Trigonal Sc2FeVO6 from first principles

Sc2FeVO6 was built from Sc2TiVO6 (R3) by replacing Ti by Fe. The last r2SCAN run on this cell left a force of 0.22 eV/Å and a stress of 1.0 GPa, so it isn't at rest in the electronic state that this run found.

We optimised the atoms and lattice with plane-wave r2SCAN in our DFT code, keeping the symmetry. For comparison we relaxed it with the machine-learned potential MACE-MPA-0 and r2SCAN+rVV10 (our DFT code).

Computing times, on virtual CPUs of a shared AMD EPYC server
Method | k-points | One run
r2SCAN (our DFT code) | 8×8×8 | 3.9 min on 1 CPU
r2SCAN (VASP) | 8×8×8 | not given
r2SCAN+rVV10 (our DFT code) | 8×8×8 | 2.6 min on 1 CPU
HSE06 (our DFT code) | 8×8×8 | 1.7 min on 12 CPUs
HSE06 (VASP) | 5×5×5 | not given
MACE-MPA-0 | n/a | under 1 s on 1 CPU
One run is the wall time to compute the 10-atom cell from scratch, at fixed geometry with those k-points, plus any analysis of its bands, orbitals and charges, which differs between methods.

r2SCAN tends to overstate a metal's moments. r2SCAN often misses the gap of magnetic compounds like this one. Bulk Sc2FeVO6 was computed with parallel spins. At its relaxed geometry under PBEsol, one antiparallel start ends about 125 meV per magnetic atom higher, and no other order was tried. That test may not hold for r2SCAN, which finds much larger moments.

The crystal is trigonal (R3). Its primitive cell in extended XYZ format, in Å:
10
Lattice="2.5976 1.4997 4.6266 -2.5976 1.4997 4.6266 0 -2.9995 4.6266" pbc="T T T"
O -0.847 -1.301 5.474
O -0.703 1.384 5.474
O 1.55 -0.083 5.474
O 0.886 1.682 7.82
O 1.014 -1.608 7.82
O -1.9 -0.074 7.82
Sc 0 0 0.044
Sc 0 0 7.013
Fe 0 0 10.988
V 0 0 4.131

Property | Method and value
Formation energy (eV/atom) | r2SCAN gives −2.941
Spin moment per atom (μB) | r2SCAN gives 0.62, r2SCAN+rVV10 gives 0.58
Volume per atom (Å³) | r2SCAN gives 10.81, MACE-MPA-0 gives 11.35, r2SCAN+rVV10 gives 10.72
Bulk modulus (GPa) | MACE-MPA-0 gives 165

It has no band gap in r2SCAN, and the states at the Fermi level are mainly V d and Fe d. PBEsol+DMFT in the program w2dynamics has no result, as its self-consistent loop didn't settle.

At 0 K, MACE-MPA-0 finds no imaginary vibration in a supercell of 80 atoms.